Magnetic moments of GdNi9Sn2 (P4/mbm)

The starting structure is that of EuNi9In2 (P4/mbm), with Eu replaced by Gd, and In replaced by Sn.

VASP relaxed the atoms and the lattice in PBE+U, with PBE PAW potentials (Ni_pv, Sn_d, Gd), a 520 eV cutoff, Gaussian smearing of 0.1 eV, U = 6 eV on Gd f and 3×3×6 k-points along the computed cell's own vectors. The spins are collinear and spin–orbit coupling is left out, so no moment has an orbital part. An atom's moment is the part within a sphere round it, so the atoms' moments needn't add up to the cell's. In a test, a search of spin orders like the one below ended with antiparallel spins for three in four known antiferromagnets, and with parallel ones for seven in eight ferromagnets.

Computing times, on virtual CPUs of a shared Intel Xeon server
Method | k-points | Work | Runs | Total CPU time
PBE+U (VASP) | 3×3×6 | 1 cell of 24 atoms, relaxed | 4 | 15 h
A total includes any relaxation, mostly from another method's geometry, and further runs for band edges, spin states, other properties or references, whose cells and meshes can differ.

The PBE+U formation energy is against the pure elements, each relaxed by the same method, and has no fitted corrections. In a test on known compounds, such values lay typically 0.05 eV per atom from measured enthalpies, and over 0.18 in one case of ten. It doesn't show whether the crystal is stable against other compounds.

The crystal is tetragonal (P4/mbm). Its 24-atom cell in JSON:
{"lattice_angstrom": [[8.2009, 0.0, 0.0], [0.0, 8.2009, 0.0], [0.0, 0.0, 4.8867]], "species": ["Ni", "Ni", "Ni", "Ni", "Ni", "Ni", "Ni", "Ni", "Ni", "Ni", "Ni", "Ni", "Ni", "Ni", "Ni", "Ni", "Ni", "Ni", "Sn", "Sn", "Sn", "Sn", "Gd", "Gd"], "fractional": [[0.1736, 0.6736, 0.7538], [0.8264, 0.3264, 0.7538], [0.3264, 0.1736, 0.7538], [0.6736, 0.8264, 0.7538], [0.8264, 0.3264, 0.2462], [0.1736, 0.6736, 0.2462], [0.6736, 0.8264, 0.2462], [0.3264, 0.1736, 0.2462], [0.7058, 0.566, 0.5], [0.2942, 0.434, 0.5], [0.7942, 0.066, 0.5], [0.2058, 0.934, 0.5], [0.566, 0.2942, 0.5], [0.434, 0.7058, 0.5], [0.066, 0.2058, 0.5], [0.934, 0.7942, 0.5], [0.0, 0.5, 0.5], [0.5, 0.0, 0.5], [0.6279, 0.1279, 0.0], [0.3721, 0.8721, 0.0], [0.8721, 0.6279, 0.0], [0.1279, 0.3721, 0.0], [0.5, 0.5, 0.0], [0.0, 0.0, 0.0]]}

Spin moments in μB, in the same order of atoms:
PBE+U: −0.03 −0.03 −0.03 −0.03 −0.03 −0.03 −0.03 −0.03 −0.07 −0.07 −0.07 −0.07 −0.07 −0.07 −0.07 −0.07 −0.02 −0.02 0.00 0.00 0.00 0.00 6.90 6.90

Net spin moment of the 24-atom cell: PBE+U gives 13.58 μB
Formation energy: PBE+U gives −0.232 eV/atom
Volume: PBE+U gives 13.69 Å³ per atom

In PBE+U the state given has parallel spins, and no gap or one of under 0.1 eV. Its spins started with sizes of 1.5 μB on Ni and 7 μB on Gd. The crystal was first relaxed from a start with the spin of Gd opposed to those of the 3d metals, and two other patterns of signs were then tried at that geometry. The first state is the one given. The nearest other had antiparallel spins that cancel, and lay within 1 meV per atom of Gd of it, above or below. So small a difference leaves the true order open. The relaxation kept the symmetry of the atoms and their starting spins. Any distortions of under 0.02 Å were then averaged out.